Relaxed structures: FeCoNi4S8

In FeCoNi4S8, one S atom in 16 (next to 1 Co and 3 Ni) was replaced by N or Bi. All runs used one cell of 28 atoms, in which the atoms and the lattice relaxed.

N substituting for S (next to 1 Co and 3 Ni) in FeCoNi4S8 (I-4m2), 1 in 16, relaxed in r2SCAN:
28
Lattice="0.0024 4.6209 -4.6209 0 4.6256 4.6256 9.2456 0.0024 -0.0024" pbc="T T T"
S 3.495 3.486 -3.486
Ni 5.776 3.47 -3.47
S 5.719 5.742 -3.482
S 8.036 3.418 -3.418
S 1.235 5.826 -3.395
Ni 3.466 5.784 -3.285
Fe 2.337 2.259 -2.259
Fe 6.967 6.931 -2.305
Ni 5.746 1.153 -1.153
S 8.013 1.221 -1.221
S 5.776 3.46 -1.206
Ni 8.087 3.489 -1.162
Ni 1.358 5.788 -1.163
N 3.41 5.859 -1.233
Ni 3.466 7.91 -1.159
S 1.235 8.02 -1.201
S 1.143 3.526 -1.111
S 8.196 5.745 -1.12
S 5.719 8.107 -1.117
S 3.505 1.048 -1.048
Co 4.41 4.817 -0.191
Co 0.02 0.003 -0.003
S 8.147 3.526 1.099
S 1.143 5.736 1.099
Ni 8.087 5.787 1.137
S 3.421 3.438 1.187
Ni 1.165 3.459 1.166
S 5.776 5.831 1.165

N substituting for S (next to 1 Co and 3 Ni) in FeCoNi4S8 (I-4m2), 1 in 16, relaxed in PBEsol:
28
Lattice="-0.0036 4.5773 -4.5773 0 4.5772 4.5773 9.1604 -0.0037 0.0036" pbc="T T T"
S 3.457 3.451 -3.451
Ni 5.715 3.436 -3.436
S 7.95 3.381 -3.381
S 5.656 5.685 -3.445
S 1.213 5.776 -3.371
Ni 3.424 5.728 -3.234
Fe 6.9 6.859 -2.282
Fe 2.312 2.232 -2.232
S 7.93 1.208 -1.208
S 5.725 3.419 -1.191
Ni 1.364 5.737 -1.159
N 3.381 5.792 -1.214
Ni 3.424 7.811 -1.151
S 1.213 7.948 -1.198
Ni 5.689 1.134 -1.134
S 1.125 3.496 -1.103
Ni 8.01 3.453 -1.147
S 8.132 5.687 -1.11
S 5.656 8.022 -1.107
S 3.468 1.025 -1.025
Co 4.38 4.752 -0.175
Co 0.016 0.008 -0.008
Ni 1.147 3.429 1.148
S 8.07 3.489 1.088
S 1.125 5.68 1.081
Ni 8.01 5.725 1.124
S 3.387 3.406 1.171
S 5.725 5.768 1.158

N substituting for S (next to 1 Co and 3 Ni) in FeCoNi4S8 (I-4m2), 1 in 16, relaxed in HSE06:
28
Lattice="-0.0082 4.6366 -4.6366 0 4.5982 4.5982 9.1574 -0.0081 0.0081" pbc="T T T"
S 3.43 3.514 -3.514
Ni 5.714 3.475 -3.475
S 5.666 5.733 -3.522
S 7.98 3.422 -3.422
S 1.214 5.837 -3.385
Ni 3.438 5.779 -3.304
Fe 2.309 2.258 -2.258
Ni 5.692 1.151 -1.151
S 7.963 1.226 -1.226
S 5.721 3.427 -1.227
Ni 7.999 3.485 -1.177
Ni 1.29 5.78 -1.182
N 3.496 5.845 -1.247
Ni 3.438 7.902 -1.181
S 1.214 7.983 -1.239
S 3.448 1.057 -1.057
S 1.116 3.56 -1.12
S 8.008 5.722 -1.124
S 5.666 8.12 -1.135
Co 4.334 4.808 -0.21
Co 0.018 0.011 -0.011
S 1.116 5.718 1.038
S 8.047 3.534 1.064
Ni 7.999 5.776 1.113
Ni 1.153 3.443 1.156
S 3.388 3.372 1.226
S 5.721 5.825 1.171
Fe 6.914 2.295 2.303

Bi substituting for S (next to 1 Co and 3 Ni) in FeCoNi4S8 (I-4m2), 1 in 16, relaxed in r2SCAN:
28
Lattice="-0.0482 4.7283 -4.7283 0 4.6895 4.6895 9.4277 -0.0481 0.0481" pbc="T T T"
S 3.553 3.609 -3.609
S 5.763 5.803 -3.582
Ni 5.876 3.507 -3.507
S 8.168 3.458 -3.458
Fe 2.303 2.405 -2.405
S 3.564 1.24 -1.24
Ni 5.897 1.152 -1.152
S 8.207 1.194 -1.194
S 5.989 3.396 -1.213
Ni 8.237 3.496 -1.167
S 1.097 3.619 -1.156
Ni 0.955 5.914 -1.224
Bi 3.531 5.812 -1.123
S 8.143 5.821 -1.132
S 5.763 8.271 -1.114
Co 9.412 -0.033 0.033
Co 4.956 4.417 0.272
Ni 3.503 1.136 1.011
S 1.097 5.846 1.07
S 1.226 1.224 1.229
Ni 1.164 3.511 1.178
S 8.284 3.534 1.155
Ni 8.237 5.857 1.194
S 3.457 3.377 1.312
S 5.989 5.903 1.293
Fe 7.021 2.327 2.362
S 1.226 3.461 3.465
Ni 3.503 3.679 3.554

Bi substituting for S (next to 1 Co and 3 Ni) in FeCoNi4S8 (I-4m2), 1 in 16, relaxed in PBEsol:
28
Lattice="-0.0584 4.6899 -4.6899 0 4.6335 4.6335 9.3385 -0.0583 0.0584" pbc="T T T"
S 3.526 3.57 -3.57
S 5.695 5.738 -3.556
Ni 5.815 3.47 -3.469
S 8.085 3.42 -3.42
Fe 2.279 2.386 -2.386
S 3.531 1.232 -1.232
S 8.124 1.181 -1.181
S 5.936 3.355 -1.203
Ni 8.163 3.462 -1.153
Ni 0.921 5.857 -1.223
Ni 5.833 1.131 -1.131
S 1.083 3.582 -1.143
Bi 3.49 5.747 -1.114
S 8.049 5.761 -1.127
S 5.695 8.189 -1.104
Co 9.316 -0.037 0.038
Co 4.907 4.357 0.276
Ni 3.468 1.107 0.981
S 8.205 3.49 1.144
S 1.083 5.776 1.051
S 1.213 1.207 1.216
Ni 1.149 3.472 1.162
Ni 8.163 5.787 1.172
S 3.417 3.328 1.306
S 5.936 5.837 1.279
Fe 6.946 2.294 2.34
S 1.213 3.418 3.426
Ni 3.468 3.653 3.526

Bi substituting for S (next to 1 Co and 3 Ni) in FeCoNi4S8 (I-4m2), 1 in 16, relaxed in HSE06:
28
Lattice="-0.0504 4.6981 -4.6981 0 4.6704 4.6704 9.398 -0.0501 0.0501" pbc="T T T"
S 3.534 3.587 -3.587
S 5.721 5.755 -3.555
Ni 5.843 3.476 -3.476
S 8.132 3.449 -3.449
Fe 2.296 2.361 -2.361
S 3.6 1.244 -1.244
S 8.179 1.197 -1.197
S 5.981 3.364 -1.202
Ni 8.198 3.49 -1.177
S 1.06 3.631 -1.171
Ni 0.97 5.895 -1.224
Ni 5.891 1.143 -1.143
Bi 3.537 5.721 -1.05
S 8.09 5.803 -1.133
S 5.721 8.225 -1.085
Co 9.387 -0.021 0.021
Co 4.977 4.352 0.318
S 1.06 5.841 1.04
Ni 3.49 1.12 1.059
S 8.267 3.541 1.129
S 1.239 1.227 1.226
Ni 1.171 3.503 1.167
Ni 8.198 5.848 1.18
S 3.434 3.333 1.338
S 5.981 5.873 1.307
Fe 6.98 2.342 2.328
S 1.239 3.444 3.444
Ni 3.49 3.611 3.55
